Crystal record: RuIrGePb (P4mm)

RuIrGePb was built from RuIrGeSi (P4mm; itself made from RuSi by substitution) by replacing Si by Pb.

VASP relaxed the cell in PBEsol, with PBE PAW potentials (Ge_d, Ru_pv, Ir, Pb_d), a 500 eV cutoff, Gaussian smearing of 0.1 eV. A copy was also relaxed with the machine-learned potential PET-OMat-S.

Computing times, on virtual CPUs of a shared server
Method | k-points | One run
PBEsol (VASP) | 13×13×6 | 63 s on 1 CPU
r2SCAN (VASP) | 13×13×6 | 2.8 min on 1 CPU
PET-OMat-S | n/a | under 1 s on 1 CPU
One run is the wall time to compute the 4-atom cell from scratch, at fixed geometry with those k-points, plus any analysis of its bands, orbitals and charges, which differs between methods.

A machine-learned potential finds that this structure, once disturbed, distorts and gains at least 97 meV per atom. The plasma energy is the unscreened one, from the bands' slopes on the Fermi surface, which was sampled on a fine grid of its own, and not on the k-mesh. It is not the plasmon's energy, which is shifted by transitions between bands. Among metals that have been measured, Drude fits to optical data mostly come within 10% of such values for simple and noble metals. They are up to about 40% lower for transition metals and their compounds, and lower still for strongly correlated ones. The mean over directions is a root mean square. Spin-orbit coupling can matter with Ir and Pb: in tests on metals with 5d elements, it lowered the plasma energy by 5% typically and 17% at most. The product ρλ of resistivity and mean free path follows from the Fermi surface alone, which was sampled on a fine grid of its own, and not on the k-mesh. It assumes one mean free path λ for all electrons, and gives neither ρ nor λ by itself. The smaller it is, the less resistivity a thin film's or wire's surfaces add. As a guide to real films it is rough: among metals that have been measured, fits to resistivity against thickness match it for some, and are larger for most, at times tenfold. The mean over directions is a harmonic one. Spin-orbit coupling can matter with Ir and Pb: in tests on W and Pt, it raised ρλ by 10 to 25%.

The crystal is tetragonal (P4mm). Its primitive cell in POSCAR format:
RuIrGePb
1.0
3.057 0 0
0 3.057 0
0 0 6.9324
Pb Ge Ru Ir
1 1 1 1
Direct
0.5 0.5 0.7429
0.5 0.5 0.2581
0 0 0.4558
0 0 0.0432

Property | Method and value
Formation energy (eV/atom) | PBEsol gives 0.164, PET-OMat-S gives 0.189
Volume per atom (Å³) | PBEsol gives 16.20, PET-OMat-S gives 17.00
Drude plasma energy (mean over directions), in eV | PBEsol gives 4.66
Resistivity times mean free path, ρλ (mean over directions), in 10⁻¹⁶ Ω m² | PBEsol gives 12.00

It has no band gap in PBEsol, and the states at the Fermi level are mainly Ru d and Ir d.

At 0 K, PET-OMat-S finds it unstable against strain. In PBEsol it is unstable against its elements.